Relaxed structures: MoCo3SiGe3

Hydrostatic pressure was applied to MoCo3SiGe3. The atoms and the lattice relaxed at each pressure.

MoCo3SiGe3 (P1), relaxed in BEEF-vdW (VASP):
8
Lattice="-0.0178 -2.7572 3.8522 -3.3232 -2.7806 -1.9276 3.3036 -2.7506 -1.9368" pbc="T T T"
Co -0.775 -5.152 -1.49
Si 1.01 -3.217 -1.274
Ge -1.633 -3.216 -0.247
Ge -0.031 -6.909 0.006
Mo -0.017 -1.121 -0.015
Co 1.578 -5.122 0.054
Co -0.863 -5.189 1.413
Ge 0.581 -3.227 1.504

MoCo3SiGe3 (P1), at 2.5 GPa, relaxed in r2SCAN (VASP):
8
Lattice="-0.0141 -2.7203 3.7896 -3.2737 -2.7438 -1.8994 3.2542 -2.7168 -1.9045" pbc="T T T"
Co -0.757 -5.082 -1.455
Si 0.99 -3.183 -1.248
Ge -1.604 -3.173 -0.246
Ge -0.031 -6.815 0.007
Mo -0.013 -1.101 -0.016
Co 1.551 -5.061 0.051
Co -0.844 -5.118 1.381
Ge 0.572 -3.19 1.468

MoCo3SiGe3 (P1), at 2.5 GPa, relaxed in PBEsol (GPAW):
8
Lattice="-0.0149 -2.7104 3.7797 -3.2649 -2.7322 -1.8926 3.2516 -2.7095 -1.9021" pbc="T T T"
Co -0.744 -5.062 -1.467
Si 0.987 -3.168 -1.257
Ge -1.601 -3.163 -0.237
Ge -0.024 -6.799 0.001
Mo -0.014 -1.108 -0.013
Co 1.563 -5.042 0.067
Co -0.862 -5.093 1.372
Ge 0.581 -3.173 1.474

MoCo3SiGe3 (P1), at 2.5 GPa, relaxed in BEEF-vdW (VASP):
8
Lattice="-0.018 -2.7444 3.8303 -3.3051 -2.7683 -1.9167 3.2867 -2.739 -1.9269" pbc="T T T"
Co -0.761 -5.125 -1.486
Si 1 -3.203 -1.271
Ge -1.624 -3.204 -0.241
Ge -0.029 -6.881 0.005
Mo -0.018 -1.121 -0.015
Co 1.572 -5.098 0.063
Co -0.869 -5.161 1.398
Ge 0.583 -3.213 1.493

MoCo3SiGe3 (P1), at 5 GPa, relaxed in r2SCAN (VASP):
8
Lattice="-0.0146 -2.7098 3.7713 -3.2585 -2.7337 -1.8902 3.24 -2.7071 -1.8963" pbc="T T T"
Co -0.745 -5.06 -1.452
Si 0.981 -3.172 -1.246
Ge -1.596 -3.164 -0.24
Ge -0.029 -6.792 0.006
Mo -0.014 -1.101 -0.016
Co 1.546 -5.041 0.059
Co -0.85 -5.095 1.368
Ge 0.574 -3.179 1.46

MoCo3SiGe3 (P1), at 5 GPa, relaxed in PBEsol (GPAW):
8
Lattice="-0.0151 -2.7004 3.7629 -3.2507 -2.7224 -1.8842 3.238 -2.7 -1.8942" pbc="T T T"
Co -0.733 -5.041 -1.464
Si 0.979 -3.157 -1.254
Ge -1.593 -3.153 -0.233
Ge -0.022 -6.776 0.001
Mo -0.014 -1.108 -0.013
Co 1.557 -5.023 0.074
Co -0.866 -5.072 1.361
Ge 0.582 -3.162 1.466

MoCo3SiGe3 (P1), at 5 GPa, relaxed in BEEF-vdW (VASP):
8
Lattice="-0.0183 -2.7327 3.8104 -3.2885 -2.7569 -1.9068 3.2709 -2.7281 -1.9177" pbc="T T T"
Co -0.749 -5.101 -1.482
Si 0.991 -3.191 -1.267
Ge -1.615 -3.193 -0.236
Ge -0.028 -6.854 0.004
Mo -0.019 -1.12 -0.015
Co 1.566 -5.076 0.071
Co -0.874 -5.136 1.384
Ge 0.584 -3.2 1.484

MoCo3SiGe3 (P1), at 7.5 GPa, relaxed in r2SCAN (VASP):
8
Lattice="-0.0149 -2.6998 3.7545 -3.2443 -2.7239 -1.8816 3.227 -2.6979 -1.8888" pbc="T T T"
Co -0.734 -5.039 -1.449
Si 0.974 -3.161 -1.244
Ge -1.588 -3.155 -0.235
Ge -0.027 -6.77 0.005
Mo -0.015 -1.1 -0.016
Co 1.541 -5.021 0.066
Co -0.855 -5.073 1.356
Ge 0.576 -3.168 1.452

MoCo3SiGe3 (P1), at 7.5 GPa, relaxed in PBEsol (GPAW):
8
Lattice="-0.0153 -2.691 3.7471 -3.2373 -2.7132 -1.8762 3.2253 -2.6912 -1.8869" pbc="T T T"
Co -0.724 -5.022 -1.46
Si 0.972 -3.147 -1.251
Ge -1.587 -3.144 -0.229
Ge -0.022 -6.754 0
Mo -0.015 -1.107 -0.013
Co 1.552 -5.004 0.08
Co -0.869 -5.052 1.351
Ge 0.583 -3.151 1.459

MoCo3SiGe3 (P1), at 7.5 GPa, relaxed in BEEF-vdW (VASP):
8
Lattice="-0.0184 -2.7219 3.7921 -3.273 -2.7463 -1.8976 3.2562 -2.718 -1.9091" pbc="T T T"
Co -0.738 -5.078 -1.477
Si 0.983 -3.179 -1.263
Ge -1.607 -3.182 -0.232
Ge -0.026 -6.829 0.004
Mo -0.02 -1.119 -0.015
Co 1.56 -5.056 0.077
Co -0.877 -5.113 1.372
Ge 0.585 -3.189 1.475
